Relaxed structures: TaNbO5

Biaxial strain was applied to TaNbO5 in the (001) plane. Positive strain is tensile. Indices refer to the conventional cell of the ordered crystal (P2/m). The atoms and the rest of the lattice relaxed, so that the only stress is the imposed one.

TaNbO5 (P2/m), +0.75% biaxial strain in the (001) plane, relaxed in PBE (VASP):
{"group": "P2/m", "cell": {"a": 5.799, "b": 3.628, "c": 12.007, "beta": 90.04}, "sites": [["Nb", "2n", 0.1524, 0.5, 0.1422], ["O", "1b", 0, 0.5, 0], ["O", "1h", 0.5, 0.5, 0.5], ["O", "2m", 0.2394, 0, 0.6163], ["O", "2m", 0.2564, 0, 0.1167], ["O", "2n", 0.0923, 0.5, 0.7645], ["O", "2n", 0.4076, 0.5, 0.2641], ["Ta", "2n", 0.3456, 0.5, 0.6421]]}

TaNbO5 (P2/m), +1.5% biaxial strain in the (001) plane, relaxed in PBE (VASP):
{"group": "P2/m", "cell": {"a": 5.842, "b": 3.655, "c": 11.987, "beta": 90.05}, "sites": [["Nb", "2n", 0.1482, 0.5, 0.1431], ["O", "1b", 0, 0.5, 0], ["O", "1h", 0.5, 0.5, 0.5], ["O", "2m", 0.2473, 0, 0.1188], ["O", "2m", 0.2483, 0, 0.6184], ["O", "2n", 0.0948, 0.5, 0.7636], ["O", "2n", 0.4051, 0.5, 0.2631], ["Ta", "2n", 0.3498, 0.5, 0.643]]}

TaNbO5 (P2/m), +2.25% biaxial strain in the (001) plane, relaxed in PBE (VASP):
{"group": "P2/m", "cell": {"a": 5.885, "b": 3.682, "c": 11.966, "beta": 90.1}, "sites": [["Nb", "2n", 0.1438, 0.5, 0.1442], ["O", "1b", 0, 0.5, 0], ["O", "1h", 0.5, 0.5, 0.5], ["O", "2m", 0.2378, 0, 0.1209], ["O", "2m", 0.2574, 0, 0.6204], ["O", "2n", 0.0977, 0.5, 0.7625], ["O", "2n", 0.4024, 0.5, 0.2622], ["Ta", "2n", 0.3539, 0.5, 0.6439]]}

TaNbO5 (P2/m), +2.25% biaxial strain in the (001) plane, other dimensions held, relaxed in PBE (VASP):
{"group": "P2/m", "cell": {"a": 5.885, "b": 3.682, "c": 12.058, "beta": 90.03}, "sites": [["Nb", "2n", 0.1355, 0.5, 0.145], ["O", "1b", 0, 0.5, 0], ["O", "1h", 0.5, 0.5, 0.5], ["O", "2m", 0.2304, 0, 0.1232], ["O", "2m", 0.2654, 0, 0.623], ["O", "2n", 0.1106, 0.5, 0.7652], ["O", "2n", 0.3892, 0.5, 0.2647], ["Ta", "2n", 0.3627, 0.5, 0.645]]}
